Crystal record: RbPt2S3 (R-3m)

This crystal was derived from KPt2S3 (R-3m) by replacing K by Rb.

Structure relaxed by r2SCAN in the program VASP. Also run on that structure: the hybrid HSE06@PBE (GPAW). Relaxed separately: PBEsol (GPAW) and the machine-learned potential MACE-MPA-0.

Computing times, on virtual CPUs of a shared Intel Xeon server
Method | k-points | One run
r2SCAN (VASP) | 5×5×5 | not given
r2SCAN (GPAW) | 5×5×5 | 13 min on 8 CPUs
PBEsol (GPAW) | 5×5×5 | 2.4 min on 4 CPUs
rSCAN (VASP) | 5×5×5 | not given
HSE06@PBE (GPAW) | 3×3×3 | 6.3 min on 4 CPUs
MACE-MPA-0 | n/a | under 1 s on 1 CPU
One run is the wall time to compute the 12-atom cell from scratch, at fixed geometry with those k-points, plus any analysis of its bands, orbitals and charges, which differs between methods.

Spin-orbit coupling is left out of the properties listed below, though the crystal holds Pt. The formation energy's elemental references include the S8 molecule.

The crystal is trigonal (R-3m). Its primitive cell in POSCAR format:
RbPt2S3
1.0
3.5495 2.0493 6.727
-3.5495 2.0493 6.727
0 -4.0986 6.727
S Rb Pt
6 2 4
Direct
0.7286 0.2169 0.7286
0.7286 0.7286 0.2169
0.2169 0.7286 0.7286
0.7831 0.2714 0.2714
0.2714 0.7831 0.2714
0.2714 0.2714 0.7831
0.6941 0.6941 0.6941
0.3059 0.3059 0.3059
0.5 0.5 0.5
0 0 0.5
0.5 0 0
0 0.5 0

Property | Method and value
Band gap (eV) | r2SCAN gives 1.44, HSE06@PBE gives 2.17, PBEsol gives 1.22
Formation energy (eV/atom) | r2SCAN gives −0.828, PBEsol gives −0.721, MACE-MPA-0 gives −0.688
Volume per atom (Å³) | r2SCAN gives 24.47, PBEsol gives 23.97, MACE-MPA-0 gives 25.31
Bulk modulus (GPa) | MACE-MPA-0 gives 30
Harmonic-mean electron mass (m_e) | r2SCAN gives 0.502
Harmonic-mean hole mass (m_e) | r2SCAN gives 1.24

In r2SCAN the gap is nearly direct; the valence edge is mainly Pt d and S p; the conduction edge is mainly Pt d and S p.

At 0 K, MACE-MPA-0 finds no imaginary vibration at the zone centre.